Relaxed structures: InGa2AlAs4

One point defect at a time was put into InGa2AlAs4: As-on-Ga antisite (site 2 of 2); As vacancy (next to 1 Al and 3 Ga); As vacancy (next to 3 Ga and 1 In). The perfect cell has 32 atoms. Its lattice was held, and the atoms relaxed.

InGa2AlAs4 (P3m1), relaxed in PBEsol (GPAW):
{"group": "P3m1", "cell": {"a": 4.078, "c": 13.46}, "sites": [["Al", "1a", 0, 0, 0.7506], ["As", "1a", 0, 0, 0.0531], ["As", "1a", 0, 0, 0.5668], ["As", "1b", "1/3", "2/3", 0.324], ["As", "1b", "1/3", "2/3", 0.8091], ["Ga", "1b", "1/3", "2/3", 0.5069], ["Ga", "1b", "1/3", "2/3", 0.9932], ["In", "1a", 0, 0, 0.2483]]}

A neutral As-on-Ga antisite (site 2 of 2) in InGa2AlAs4 (P3m1), 32-atom cell, relaxed in PBEsol (GPAW):
{"group": "P3m1", "cell": {"a": 8.156, "c": 13.46}, "sites": [["Al", "1c", "2/3", "1/3", 0.2505], ["Al", "3d", 0.1674, 0.3348, 0.2498], ["As", "1a", 0, 0, 0.0032], ["As", "1a", 0, 0, 0.194], ["As", "1a", 0, 0, 0.6784], ["As", "1c", "2/3", "1/3", 0.4332], ["As", "1c", "2/3", "1/3", 0.9471], ["As", "3d", 0.1661, 0.3323, 0.4335], ["As", "3d", 0.1746, 0.3492, 0.9453], ["As", "3d", 0.5002, 0.0004, 0.192], ["As", "3d", 0.5008, 0.0015, 0.6746], ["Ga", "1a", 0, 0, 0.495], ["Ga", "3d", 0.5, 0, 0.492], ["Ga", "3d", 0.5012, 0.0024, 0.0089], ["In", "1c", "2/3", "1/3", 0.7517], ["In", "3d", 0.1683, 0.3367, 0.7501]]}

A neutral As vacancy (next to 1 Al and 3 Ga) in InGa2AlAs4 (P3m1), 32-atom cell, relaxed in PBEsol (GPAW):
31
Lattice="8.156 0 0 -4.078 7.0633 0 0 0 13.4605" pbc="T T T"
Ga 6.078 1.198 0.138
Ga -0.037 4.728 0.072
Ga 1.973 1.179 0.158
Ga 4.042 4.762 0.158
As 6.013 1.235 2.623
As -0.055 4.739 2.552
As 1.874 1.169 2.678
As 4.001 4.853 2.678
Al 1.992 3.557 3.332
Al 3.969 0.021 3.361
Al 6.043 3.612 3.361
Al 7.963 0.11 3.738
As -2.003 3.488 5.823
As 1.998 3.553 5.813
As 0.054 7.051 5.823
Ga 6.455 0.98 6.248
Ga 2.2 1.243 6.673
Ga 4.1 4.533 6.673
Ga -0.034 4.727 6.697
As 6.193 1.132 8.851
As 2.071 1.163 9.112
As 4.105 4.685 9.112
As -0.012 4.714 9.159
In 4.182 0.044 10.09
In 8.136 0.01 10.109
In 6.129 3.416 10.09
In 2.043 3.527 10.14
As 8.107 0.026 12.748
As 4.041 0.035 12.755
As 2.02 3.54 12.795
As 6.066 3.543 12.755

A neutral As vacancy (next to 3 Ga and 1 In) in InGa2AlAs4 (P3m1), 32-atom cell, spin-polarized, relaxed in PBEsol (GPAW):
{"group": "P3m1", "cell": {"a": 8.156, "c": 13.46}, "sites": [["Al", "1a", 0, 0, 0.2448], ["Al", "3d", 0.5016, 0.0032, 0.2478], ["As", "1a", 0, 0, 0.4292], ["As", "1b", "1/3", "2/3", 0.1918], ["As", "1b", "1/3", "2/3", 0.6733], ["As", "3d", 0.0061, 0.5031, 0.9378], ["As", "3d", 0.2928, 0.1464, 0.6858], ["As", "3d", 0.3325, 0.1662, 0.1832], ["As", "3d", 0.5019, 0.0037, 0.4348], ["Ga", "1b", "1/3", "2/3", 0.0068], ["Ga", "1b", "1/3", "2/3", 0.491], ["Ga", "3d", 0.3269, 0.1635, 0.4993], ["Ga", "3d", 0.3406, 0.1703, 0.9961], ["In", "1a", 0, 0, 0.8334], ["In", "3d", 0.5053, 0.0106, 0.7402]]}
